Relaxed structures: Co

In pure Co, a fraction x of the Co atoms was replaced by Ru. Every composition used one cell of 4 atoms, and the atoms and the lattice relaxed.

CoRu (P4/mmm), spin-polarized, relaxed in PBE (VASP):
{"group": "P4/mmm", "cell": {"a": 2.599, "c": 3.612}, "sites": [["Co", "1a", 0, 0, 0], ["Ru", "1d", 0.5, 0.5, 0.5]]}

CoRu3 (Pm-3m), relaxed in PBE (VASP):
{"group": "Pm-3m", "cell": {"a": 3.732}, "sites": [["Co", "1a", 0, 0, 0], ["Ru", "3c", 0, 0.5, 0.5]]}
